Relaxed structures: PdIn4

Films of PdIn4 with (101) faces were cut to different thicknesses. Each has the bulk's composition, and bare surfaces. The in-plane lattice was held at the bulk's, and all atoms relaxed.

The (101) surface of PdIn4 (P4/nbm), 4.3 Å film, relaxed in PBEsol (GPAW):
10
Lattice="6.28 0 0 0 8.5471 0 0 0 15.8251" pbc="T T F"
In 1.653 6.089 5.667
In 5.004 6.647 6.648
In 5.402 2.615 7.23
In 0.858 0.142 7.635
Pd 0.474 4.819 7.757
Pd 2.666 6.73 8.068
In 2.282 2.86 8.19
In 4.018 0.387 8.595
In 4.416 4.902 9.177
In 1.487 5.46 10.158

The (101) surface of PdIn4 (P4/nbm), 6.4 Å film, relaxed in PBEsol (GPAW):
15
Lattice="6.28 0 0 0 8.5471 0 0 0 17.9612" pbc="T T F"
In 2.14 6.127 6.468
In 5.167 2.212 6.709
Pd 0.041 4.612 7.1
In 5.101 7.059 7.073
In 2.095 2.841 7.189
In 1.054 0.221 8.344
In 4.154 4.473 8.749
Pd 3.021 6.929 8.981
In 4.154 0.838 9.212
In 1.054 5.091 9.617
In 2.095 2.471 10.773
Pd 0.041 0.7 10.861
In 5.101 6.8 10.888
In 5.167 3.099 11.252
In 2.14 7.731 11.493

The (101) surface of PdIn4 (P4/nbm), 8.5 Å film, relaxed in PBEsol (GPAW):
20
Lattice="6.28 0 0 0 8.5471 0 0 0 20.0972" pbc="T T F"
In 2.28 6.05 6.488
In 5.37 2.009 6.713
Pd 0.146 4.492 6.97
In 5.287 7.01 7.08
In 2.205 2.725 7.378
In 1.098 0.112 8.582
In 4.364 4.426 8.744
Pd 3.177 6.907 8.981
In 4.205 0.863 9.289
In 1.174 5.098 9.418
In 1.966 2.523 10.68
In 5.215 6.758 10.808
Pd 6.243 0.714 11.116
In 5.056 3.196 11.353
In 2.042 7.51 11.515
In 0.935 4.897 12.72
In 4.133 0.612 13.018
Pd 2.994 3.13 13.127
In 4.05 5.613 13.385
In 0.86 1.571 13.609
